Computed properties of Ti3TaNb2C6 (P2/m)

This crystal was built from TiTaC2 (P2/m; itself made from TaC by substitution) by replacing 66.7% of the Ta by Nb in an ordered pattern.

r2SCAN: meta-GGA DFT (VASP), gave the structure
PBEsol: plane-wave DFT (Quantum ESPRESSO), relaxed for itself
PET-OMAD-S: machine-learned potential, relaxed for itself

Computing times, on virtual CPUs of a shared server
Method | k-points | One run
r2SCAN (VASP) | 7×11×5 | not given
r2SCAN (GPAW) | 7×11×5 | 5.9 min on 8 CPUs
PBEsol (Quantum ESPRESSO) | 7×11×5 | not given
SCAN (GPAW) | 7×11×5 | 6.8 min on 8 CPUs
PET-OMAD-S | n/a | under 1 s on 1 CPU
One run is the wall time to compute the 12-atom cell from scratch, at fixed geometry with those k-points, plus any analysis of its bands, orbitals and charges, which differs between methods.

The density of states is a broadened average over interpolated bands, and can be 20% or more from the value at the Fermi level itself. The formation energy's elemental references include diamond-cubic C.

data_Ti3TaNb2C6
_symmetry_space_group_name_H-M 'P2/m'
_symmetry_Int_Tables_number 10
_cell_length_a 5.396
_cell_length_b 3.12
_cell_length_c 7.64
_cell_angle_alpha 90
_cell_angle_beta 90.08
_cell_angle_gamma 90
loop_
_atom_site_label
_atom_site_fract_x
_atom_site_fract_y
_atom_site_fract_z
C1 0.338 0 0.1643
C2 0 0 0.5
C3 0.829 0.5 0.1661
C4 0.5 0.5 0.5
Ti1 0.6655 0 0.3301
Ti2 0.5 0.5 0
Ta1 0 0 0
Nb1 0.17 0.5 0.3381

Property | Method and value
Formation energy (eV/atom) | r2SCAN gives −0.923, PBEsol gives −0.831, PET-OMAD-S gives −0.843
Volume per atom (Å³) | r2SCAN gives 10.72, PBEsol gives 10.46, PET-OMAD-S gives 10.46
Bulk modulus (GPa) | PET-OMAD-S gives 256
Density of states within 0.4 eV of E_F (states/eV per atom) | r2SCAN gives 0.28, PBEsol gives 0.30

It has no band gap in r2SCAN, and the states at the Fermi level are mainly Ti d and Nb d.

At 0 K, PET-OMAD-S finds no imaginary vibration in a supercell of 48 atoms.